Relaxed structures: C16H10HgN4S4

Biaxial strain was applied to C16H10HgN4S4 in the (001) plane. Positive strain is tensile. The atoms and the rest of the lattice relaxed, so that the only stress is the imposed one.

C16H10HgN4S4 (C2), -0.8% biaxial strain in the (001) plane, relaxed in HSE06+D3 (VASP):
{"group": "C2", "cell": {"a": 23.035, "b": 5.039, "c": 8.105, "beta": 108.6}, "sites": [["C", "4c", 0.0639, 0.253, 0.3492], ["C", "4c", 0.1267, 0.5564, 0.3121], ["C", "4c", 0.1317, 0.7034, 0.0256], ["C", "4c", 0.1524, 0.7276, 0.2067], ["C", "4c", 0.1533, 0.8734, 0.9243], ["C", "4c", 0.196, 0.0673, 0.0023], ["C", "4c", 0.1962, 0.9192, 0.2846], ["C", "4c", 0.2178, 0.0878, 0.1826], ["H", "4c", 0.0991, 0.5486, 0.9661], ["H", "4c", 0.1372, 0.8538, 0.7839], ["H", "4c", 0.2127, 0.9369, 0.4251], ["H", "4c", 0.2129, 0.2006, 0.9233], ["H", "4c", 0.2482, 0.7357, 0.7557], ["Hg", "2a", 0, 0.0115, 0], ["N", "4c", 0.0814, 0.381, 0.2322], ["N", "4c", 0.1447, 0.5699, 0.483], ["S", "4c", 0.008, 0.0116, 0.2987], ["S", "4c", 0.1048, 0.3582, 0.5543]]}

C16H10HgN4S4 (C2), -0.8% biaxial strain in the (001) plane, relaxed in rVV10 (our DFT code):
{"group": "C2", "cell": {"a": 22.96, "b": 4.849, "c": 8.05, "beta": 108.78}, "sites": [["C", "4c", 0.0612, 0.2399, 0.3588], ["C", "4c", 0.1259, 0.5552, 0.3215], ["C", "4c", 0.1311, 0.7003, 0.0299], ["C", "4c", 0.1523, 0.7284, 0.214], ["C", "4c", 0.1533, 0.8743, 0.9258], ["C", "4c", 0.1969, 0.0761, 0.0037], ["C", "4c", 0.1974, 0.9275, "7/24"], ["C", "4c", 0.2196, 0.0998, 0.1868], ["H", "4c", 0.098, 0.5384, 0.9703], ["H", "4c", 0.1369, 0.8519, 0.7835], ["H", "4c", 0.2141, 0.2123, 0.9223], ["H", "4c", 0.2145, 0.948, 0.4341], ["H", "4c", 0.2452, 0.7518, 0.7516], ["Hg", "2a", 0, 0.9858, 0], ["N", "4c", 0.0805, 0.3677, 0.2409], ["N", "4c", 0.1428, 0.5799, 0.4951], ["S", "4c", 0.0045, 0.9853, 0.3046], ["S", "4c", 0.1009, 0.3605, 0.5699]]}

C16H10HgN4S4 (C2), -0.8% biaxial strain in the (001) plane, relaxed in r2SCAN+D3(BJ) (our DFT code):
{"group": "C2", "cell": {"a": 22.722, "b": 4.903, "c": 8.042, "beta": 108.67}, "sites": [["C", "4c", 0.0622, 0.2417, 0.3521], ["C", "4c", 0.126, 0.5548, 0.3142], ["C", "4c", 0.1312, 0.7007, 0.0246], ["C", "4c", 0.152, 0.7288, 0.2075], ["C", "4c", 0.1533, 0.8739, 0.9216], ["C", "4c", 0.1963, 0.0749, 0.9995], ["C", "4c", 0.1965, 0.9274, 0.2854], ["C", "4c", 0.2183, 0.0992, 0.1815], ["H", "4c", 0.0984, 0.5404, 0.9652], ["H", "4c", 0.1372, 0.8513, 0.7802], ["H", "4c", 0.213, 0.9477, 0.4269], ["H", "4c", 0.2134, 0.2103, 0.9191], ["H", "4c", 0.2472, 0.7518, 0.757], ["Hg", "2a", 0, 0.9874, 0], ["N", "4c", 0.0806, 0.3712, 0.2341], ["N", "4c", 0.1437, 0.5751, 0.4869], ["S", "4c", 0.0059, 0.9903, 0.2999], ["S", "4c", 0.1027, 0.357, 0.5608]]}

C16H10HgN4S4 (C2), -1.6% biaxial strain in the (001) plane, relaxed in HSE06+D3 (VASP):
{"group": "C2", "cell": {"a": 22.85, "b": 4.999, "c": 8.118, "beta": 108.44}, "sites": [["C", "4c", 0.0635, 0.249, 0.3492], ["C", "4c", 0.127, 0.5546, 0.3124], ["C", "4c", 0.1319, 0.7028, 0.0266], ["C", "4c", 0.1528, 0.7273, 0.2072], ["C", "4c", 0.1535, 0.8749, 0.9251], ["C", "4c", 0.1963, 0.0711, 0.0027], ["C", "4c", 0.1968, 0.9209, 0.2846], ["C", "4c", 0.2183, 0.0916, 0.1825], ["H", "4c", 0.0993, 0.5462, 0.9674], ["H", "4c", 0.1373, 0.8551, 0.7851], ["H", "4c", 0.2131, 0.206, 0.9237], ["H", "4c", 0.2134, 0.9386, 0.4247], ["H", "4c", 0.2475, 0.7411, 0.7562], ["Hg", "2a", 0, 0.0074, 0], ["N", "4c", 0.0813, 0.3781, 0.2327], ["N", "4c", 0.1449, 0.5681, 0.4828], ["S", "4c", 0.0071, 0.0063, 0.2978], ["S", "4c", 0.1045, 0.3548, 0.5539]]}

C16H10HgN4S4 (C2), -1.6% biaxial strain in the (001) plane, relaxed in rVV10 (our DFT code):
{"group": "C2", "cell": {"a": 22.775, "b": 4.81, "c": 8.073, "beta": 108.65}, "sites": [["C", "4c", 0.061, 0.2361, 0.3585], ["C", "4c", 0.1263, 0.5535, 0.3213], ["C", "4c", 0.1313, 0.6991, 0.0305], ["C", "4c", 0.1529, 0.728, 0.2138], ["C", "4c", 0.1533, 0.8751, 0.9261], ["C", "4c", 0.197, 0.0798, 0.003], ["C", "4c", 0.1981, 0.9295, 0.2905], ["C", "4c", 0.22, 0.104, 0.1853], ["H", "4c", 0.0982, 0.5349, 0.9717], ["H", "4c", 0.1368, 0.8519, 0.7843], ["H", "4c", 0.2139, 0.2177, 0.9213], ["H", "4c", 0.2154, 0.9504, 0.4324], ["H", "4c", 0.2447, 0.7582, 0.7538], ["Hg", "2a", 0, 0.9823, 0], ["N", "4c", 0.0806, 0.3648, 0.2411], ["N", "4c", 0.1433, 0.5782, 0.4942], ["S", "4c", 0.0038, 0.9803, 0.3037], ["S", "4c", 0.1009, 0.3574, 0.569]]}

C16H10HgN4S4 (C2), -1.6% biaxial strain in the (001) plane, relaxed in r2SCAN+D3(BJ) (our DFT code):
{"group": "C2", "cell": {"a": 22.539, "b": 4.863, "c": 8.058, "beta": 108.59}, "sites": [["C", "4c", 0.0619, 0.2379, 0.3523], ["C", "4c", 0.1263, 0.5533, 0.3147], ["C", "4c", 0.1315, 0.6997, 0.0257], ["C", "4c", 0.1525, 0.7285, 0.2081], ["C", "4c", 0.1534, 0.8747, 0.9225], ["C", "4c", 0.1965, 0.0784, 0.9996], ["C", "4c", 0.1972, 0.9293, 0.2853], ["C", "4c", 0.2189, 0.1031, 0.1811], ["H", "4c", 0.0986, 0.5371, 0.9669], ["H", "4c", 0.1371, 0.8515, 0.7815], ["H", "4c", 0.2135, 0.2154, 0.919], ["H", "4c", 0.214, 0.95, 0.4264], ["H", "4c", 0.2466, 0.7576, 0.758], ["Hg", "2a", 0, 0.9836, 0], ["N", "4c", 0.0806, 0.3683, 0.2348], ["N", "4c", 0.144, 0.5739, 0.4869], ["S", "4c", 0.0051, 0.9852, 0.2991], ["S", "4c", 0.1026, 0.3543, 0.5605]]}

C16H10HgN4S4 (C2), -2.4% biaxial strain in the (001) plane, relaxed in HSE06+D3 (VASP):
{"group": "C2", "cell": {"a": 22.664, "b": 4.958, "c": 8.137, "beta": 108.25}, "sites": [["C", "4c", 0.063, 0.2452, 0.3488], ["C", "4c", 0.1272, 0.5527, 0.3119], ["C", "4c", 0.1322, 0.7018, 0.0267], ["C", "4c", 0.1532, 0.7269, 0.2067], ["C", "4c", 0.1536, 0.8761, 0.9252], ["C", "4c", 0.1964, 0.0749, 0.0021], ["C", "4c", 0.1973, 0.9227, 0.2834], ["C", "4c", 0.2187, 0.0956, 0.1812], ["H", "4c", 0.0995, 0.5431, 0.9682], ["H", "4c", 0.1373, 0.8559, 0.7857], ["H", "4c", 0.2131, 0.2116, 0.9229], ["H", "4c", 0.2141, 0.9406, 0.423], ["H", "4c", 0.2472, 0.7471, 0.758], ["Hg", "2a", 0, 0.0035, 0], ["N", "4c", 0.0812, 0.3752, 0.2326], ["N", "4c", 0.1452, 0.5662, 0.4817], ["S", "4c", 0.0062, 0.0012, 0.2967], ["S", "4c", 0.1043, 0.3516, 0.5527]]}

C16H10HgN4S4 (C2), -2.4% biaxial strain in the (001) plane, relaxed in rVV10 (our DFT code):
{"group": "C2", "cell": {"a": 22.59, "b": 4.771, "c": 8.102, "beta": 108.63}, "sites": [["C", "4c", 0.0609, 0.2325, 0.3584], ["C", "4c", 0.1268, 0.5521, 0.3211], ["C", "4c", 0.1315, 0.698, 0.0311], ["C", "4c", 0.1533, 0.8757, 0.9265], ["C", "4c", 0.1534, 0.7278, 0.2137], ["C", "4c", 0.1971, 0.0831, 0.0024], ["C", "4c", 0.199, 0.9313, 0.2895], ["C", "4c", 0.2206, 0.1077, 0.1841], ["H", "4c", 0.0983, 0.5317, 0.9731], ["H", "4c", 0.1365, 0.8518, 0.7853], ["H", "4c", 0.2139, 0.2224, 0.9206], ["H", "4c", 0.2166, 0.9525, 0.4309], ["H", "4c", 0.244, 0.7639, 0.7557], ["Hg", "2a", 0, 0.9794, 0], ["N", "4c", 0.0807, 0.362, 0.2414], ["N", "4c", 0.144, 0.5773, 0.4934], ["S", "4c", 0.0031, 0.9758, 0.3028], ["S", "4c", 0.1012, 0.3549, 0.568]]}

C16H10HgN4S4 (C2), -2.4% biaxial strain in the (001) plane, relaxed in r2SCAN+D3(BJ) (our DFT code):
{"group": "C2", "cell": {"a": 22.355, "b": 4.824, "c": 8.078, "beta": 108.51}, "sites": [["C", "4c", 0.0616, 0.2343, 0.3522], ["C", "4c", 0.1267, 0.5519, 0.3149], ["C", "4c", 0.1317, 0.6985, 0.0266], ["C", "4c", 0.153, 0.7282, 0.2083], ["C", "4c", 0.1535, 0.8753, 0.9231], ["C", "4c", 0.1967, 0.0817, 0.9995], ["C", "4c", 0.1979, 0.9312, 0.2848], ["C", "4c", 0.2194, 0.1069, 0.1804], ["H", "4c", 0.0988, 0.5339, 0.9684], ["H", "4c", 0.1371, 0.8515, 0.7826], ["H", "4c", 0.2135, 0.2202, 0.9187], ["H", "4c", 0.2149, 0.9523, 0.4255], ["H", "4c", 0.2459, 0.7635, 0.7593], ["Hg", "2a", 0, 0.9801, 0], ["N", "4c", 0.0806, 0.3655, 0.2352], ["N", "4c", 0.1444, 0.573, 0.4866], ["S", "4c", 0.0043, 0.9803, 0.2982], ["S", "4c", 0.1025, 0.3519, 0.5599]]}

C16H10HgN4S4 (C2), -2.4% biaxial strain in the (001) plane, other dimensions held, relaxed in HSE06+D3 (VASP):
{"group": "C2", "cell": {"a": 22.664, "b": 4.958, "c": 8.062, "beta": 108.23}, "sites": [["C", "4c", 0.0629, 0.2451, 0.3515], ["C", "4c", 0.127, 0.553, 0.3142], ["C", "4c", 0.1322, 0.7019, 0.0267], ["C", "4c", 0.1531, 0.7269, 0.2082], ["C", "4c", 0.1537, 0.876, 0.9243], ["C", "4c", 0.1965, 0.0747, 0.002], ["C", "4c", 0.1972, 0.9227, 0.2858], ["C", "4c", 0.2186, 0.0955, 0.1827], ["H", "4c", 0.0995, 0.5432, 0.9675], ["H", "4c", 0.1375, 0.8558, 0.7836], ["H", "4c", 0.2132, 0.2114, 0.9222], ["H", "4c", 0.2139, 0.9407, 0.4267], ["H", "4c", 0.2471, 0.7469, 0.7559], ["Hg", "2a", 0, 0.0024, 0], ["N", "4c", 0.0812, 0.3745, 0.2342], ["N", "4c", 0.1446, 0.5677, 0.4855], ["S", "4c", 0.0063, 0.0001, 0.2991], ["S", "4c", 0.1037, 0.3532, 0.5571]]}

C16H10HgN4S4 (C2), -2.4% biaxial strain in the (001) plane, other dimensions held, relaxed in rVV10 (our DFT code):
{"group": "C2", "cell": {"a": 22.59, "b": 4.771, "c": 8.011, "beta": 108.55}, "sites": [["C", "4c", 0.0607, 0.232, 0.3611], ["C", "4c", 0.1265, 0.552, 0.3236], ["C", "4c", 0.1316, 0.6979, 0.0309], ["C", "4c", 0.1533, 0.7277, 0.2154], ["C", "4c", 0.1535, 0.8759, 0.9254], ["C", "4c", 0.1972, 0.0835, 0.0024], ["C", "4c", 0.1987, 0.9315, 0.2924], ["C", "4c", 0.2205, 0.1081, 0.186], ["H", "4c", 0.0985, 0.5314, 0.9721], ["H", "4c", 0.137, 0.8521, 0.7828], ["H", "4c", 0.214, 0.223, 0.9198], ["H", "4c", 0.2161, 0.9529, 0.4352], ["H", "4c", 0.2442, 0.7644, 0.753], ["Hg", "2a", 0, 0.977, 0], ["N", "4c", 0.0807, 0.361, 0.2429], ["N", "4c", 0.1432, 0.5785, 0.4976], ["S", "4c", 0.0033, 0.9736, 0.3054], ["S", "4c", 0.1004, 0.3562, 0.5729]]}

C16H10HgN4S4 (C2), -2.4% biaxial strain in the (001) plane, other dimensions held, relaxed in r2SCAN+D3(BJ) (our DFT code):
{"group": "C2", "cell": {"a": 22.355, "b": 4.824, "c": 8.004, "beta": 108.37}, "sites": [["C", "4c", 0.0614, 0.2339, 0.3546], ["C", "4c", 0.1264, 0.5518, 0.3168], ["C", "4c", 0.1318, 0.6986, 0.0262], ["C", "4c", 0.1529, 0.7281, 0.2095], ["C", "4c", 0.1536, 0.8756, 0.922], ["C", "4c", 0.1967, 0.0821, 0.9992], ["C", "4c", 0.1976, 0.9311, 0.2867], ["C", "4c", 0.2193, 0.1071, 0.1816], ["H", "4c", 0.099, 0.5338, 0.9675], ["H", "4c", 0.1375, 0.8519, 0.7803], ["H", "4c", 0.2136, 0.2209, 0.9177], ["H", "4c", 0.2145, 0.9522, 0.4287], ["H", "4c", 0.2461, 0.7637, 0.7576], ["Hg", "2a", 0, 0.9788, 0], ["N", "4c", 0.0806, 0.3647, 0.2365], ["N", "4c", 0.1438, 0.5737, 0.4898], ["S", "4c", 0.0043, 0.9788, 0.3005], ["S", "4c", 0.1018, 0.3528, 0.5639]]}
